Computed properties of Mo4V2C3 (P31m)

This crystal was built from Nb4V2C3 (P31m; itself made from Nb2C by substitution) by replacing Nb by Mo.

The geometry is from r2SCAN (our DFT code, 500 eV cutoff) under symmetry constraints. Values from the hybrid HSE06 (our DFT code) and PBEsol (our DFT code) follow a separate relaxation.

Computing times, on virtual CPUs of a shared AMD EPYC server
Method | k-points | One run
r2SCAN (our DFT code) | 7×7×6 | 52 s on 1 CPU
PBEsol (our DFT code) | 7×7×6 | 28 s on 1 CPU
SCAN (VASP) | 7×7×6 | not given
mBEEF (VASP) | 7×7×6 | not given
HSE06 (our DFT code) | 7×7×6 | 74 s on 4 CPUs
HISS (our DFT code) | 7×7×6 | 89 s on 4 CPUs
One run is the wall time to compute the 9-atom cell from scratch, at fixed geometry with those k-points, plus any analysis of its bands, orbitals and charges, which differs between methods.

The formation energy's elemental references include diamond-cubic C. The resistivity is only the part that phonons cause in a perfect, ordered crystal, by the Boltzmann equation with harmonic phonons and no thermal expansion. In tests, half of 74 compounds measured 1.1 to 2 times r2SCAN's value, or 1.2 to 2.1 times PBEsol's, in part from their defects. A quarter measured more, carbides often several times as much, and a few about a third less than was computed. The mean over directions is the inverse of the mean conductivity, and is near a polycrystal's value. HSE06 tends to make a metal's bands too wide and its moments too large, so a GGA is often nearer to measurement.

The crystal is trigonal (P31m). Its primitive cell in extended XYZ format, in Å:
9
Lattice="5.2004 0 0 -2.6002 4.5036 0 0 0 4.5836" pbc="T T T"
C 1.767 0 0.037
C 1.717 2.973 0.037
C -0.884 1.531 0.037
V 2.6 1.501 1.121
V 0 3.002 1.121
Mo 3.474 0 3.416
Mo -1.737 3.008 3.416
Mo 0 0 1.148
Mo 0.863 1.495 3.416

Method | Formation energy (eV/atom) | Volume per atom (Å³) | Resistivity from phonons at 300 K (mean over directions), in μΩ cm | Bulk modulus (GPa)
r2SCAN | −0.303 | 11.93 | 13.2 | n/a
HSE06 | −0.303 | 11.68 | n/a | 288
PBEsol | −0.303 | 11.72 | 11.6 | 270

It has no band gap in r2SCAN, and the states at the Fermi level are mainly Mo d and V d. It has none in HSE06 or HISS either.

At 0 K, r2SCAN finds no imaginary vibration in a supercell of 108 atoms.